Relaxed structures: Sc6ZnIn

One point defect at a time was put into Sc6ZnIn: Sc vacancy (next to 4 In and 8 Sc); In vacancy; B interstitial. The perfect cell has 32 atoms. Its lattice was held, and the atoms relaxed.

Sc6ZnIn (P4/mmm), relaxed in r2SCAN:
{"group": "P4/mmm", "cell": {"a": 4.466, "c": 8.882}, "sites": [["In", "1d", 0.5, 0.5, 0.5], ["Sc", "1a", 0, 0, 0], ["Sc", "1b", 0, 0, 0.5], ["Sc", "4i", 0, 0.5, 0.2398], ["Zn", "1c", 0.5, 0.5, 0]]}

Sc6ZnIn (P4/mmm), relaxed in PBEsol:
{"group": "P4/mmm", "cell": {"a": 4.405, "c": 8.769}, "sites": [["In", "1d", 0.5, 0.5, 0.5], ["Sc", "1a", 0, 0, 0], ["Sc", "1b", 0, 0, 0.5], ["Sc", "4i", 0, 0.5, 0.2405], ["Zn", "1c", 0.5, 0.5, 0]]}

A neutral Sc vacancy (next to 4 In and 8 Sc) in Sc6ZnIn (P4/mmm), 32-atom cell, relaxed in r2SCAN:
{"group": "I4/mmm", "cell": {"a": 8.932, "c": 17.764}, "sites": [["In", "8h", 0.2458, 0.2458, 0.5], ["Sc", "2b", 0, 0, 0.5], ["Sc", "4c", 0, 0.5, 0], ["Sc", "4d", 0, 0.5, 0.25], ["Sc", "4e", 0, 0, 0.2483], ["Sc", "16n", 0, 0.2457, 0.1241], ["Sc", "16n", 0, 0.2516, 0.3706], ["Zn", "8f", 0.25, 0.25, 0.25]]}

A neutral Sc vacancy (next to 4 In and 8 Sc) in Sc6ZnIn (P4/mmm), 32-atom cell, relaxed in PBEsol:
{"group": "I4/mmm", "cell": {"a": 8.81, "c": 17.537}, "sites": [["In", "8h", 0.2468, 0.2468, 0.5], ["Sc", "2b", 0, 0, 0.5], ["Sc", "4c", 0, 0.5, 0], ["Sc", "4d", 0, 0.5, 0.25], ["Sc", "4e", 0, 0, 0.2487], ["Sc", "16n", 0, 0.2461, 0.1247], ["Sc", "16n", 0, 0.2516, 0.3709], ["Zn", "8f", 0.25, 0.25, 0.25]]}

A neutral In vacancy in Sc6ZnIn (P4/mmm), 32-atom cell, relaxed in r2SCAN:
{"group": "I4/mmm", "cell": {"a": 8.932, "c": 17.764}, "sites": [["In", "2a", 0, 0, 0], ["In", "4c", 0, 0.5, 0], ["Sc", "8f", 0.25, 0.25, 0.25], ["Sc", "8h", 0.2246, 0.2246, 0.5], ["Sc", "16n", 0, 0.247, 0.1228], ["Sc", "16n", 0, 0.2543, 0.3616], ["Zn", "4d", 0, 0.5, 0.25], ["Zn", "4e", 0, 0, 0.2441]]}

A neutral In vacancy in Sc6ZnIn (P4/mmm), 32-atom cell, relaxed in PBEsol:
{"group": "I4/mmm", "cell": {"a": 8.81, "c": 17.537}, "sites": [["In", "2a", 0, 0, 0], ["In", "4c", 0, 0.5, 0], ["Sc", "8f", 0.25, 0.25, 0.25], ["Sc", "8h", 0.2301, 0.2301, 0.5], ["Sc", "16n", 0, 0.2482, 0.1238], ["Sc", "16n", 0, 0.2538, 0.3632], ["Zn", "4d", 0, 0.5, 0.25], ["Zn", "4e", 0, 0, 0.2452]]}

A neutral B interstitial in Sc6ZnIn (P4/mmm), 32-atom cell, relaxed in r2SCAN (doubtful: the cell, or its vacuum, may be too small for this result):
33
Lattice="0 8.9321 0 -8.9321 0 0 4.466 4.466 8.8822" pbc="T T T"
B -6.699 0.995 0
Zn -2.227 2.321 0
Zn -6.7 3.205 0
Sc -4.418 4.88 0
Sc -0.051 4.872 0
Zn -6.706 6.61 0
Zn -2.234 6.776 0
Sc -8.78 8.542 0
Sc -4.619 8.534 0
Sc -4.788 2.2 1.759
Sc 0.322 2.201 1.765
Sc -2.234 9.28 2.024
Sc -6.698 8.586 2.139
Sc -2.235 4.15 2.164
Sc -6.698 4.866 2.168
Sc -4.035 6.716 2.346
Sc -0.432 6.715 2.337
In -6.698 2.218 4.156
In -2.228 2.234 4.378
Sc -0.022 8.947 4.418
Sc -4.444 8.956 4.42
Sc -4.488 4.481 4.464
Sc 0.022 4.49 4.462
In 2.238 6.7 4.504
In -2.232 6.684 4.727
Sc -4.898 11.181 6.545
Sc 0.431 11.182 6.536
Sc -2.232 4.12 6.743
Sc 2.231 8.616 6.718
Sc -2.232 9.332 6.714
Sc 2.232 4.814 6.858
Sc -4.144 6.667 7.118
Sc -0.322 6.666 7.123

A neutral B interstitial in Sc6ZnIn (P4/mmm), 32-atom cell, relaxed in PBEsol (doubtful: the cell, or its vacuum, may be too small for this result):
33
Lattice="0 8.8104 0 -8.8104 0 0 4.4052 4.4052 8.7686" pbc="T T T"
B -6.604 0.98 0
Zn -2.203 2.259 0
Zn -6.609 3.093 0
Sc -4.362 4.742 0
Sc -0.045 4.74 0
Zn -6.609 6.547 0
Zn -2.202 6.65 0
Sc -8.683 8.501 0
Sc -4.531 8.497 0
Sc -4.647 2.18 1.794
Sc 0.241 2.181 1.797
Sc -2.202 9.021 2.038
Sc -2.203 4.217 2.137
Sc -6.608 8.58 2.138
Sc -6.608 4.713 2.171
Sc -4.137 6.617 2.303
Sc -0.269 6.617 2.3
In -6.607 2.208 4.185
In -2.203 2.209 4.287
Sc -4.42 4.424 4.404
Sc 0.015 4.425 4.404
Sc -4.39 8.83 4.365
Sc -0.015 8.829 4.365
In 2.202 6.615 4.482
In -2.202 6.613 4.583
Sc -4.674 11.022 6.468
Sc 0.268 11.022 6.466
Sc -2.202 4.174 6.631
Sc 2.202 8.622 6.631
Sc -2.203 9.118 6.598
Sc 2.203 4.616 6.731
Sc -4.164 6.586 6.972
Sc -0.241 6.585 6.975
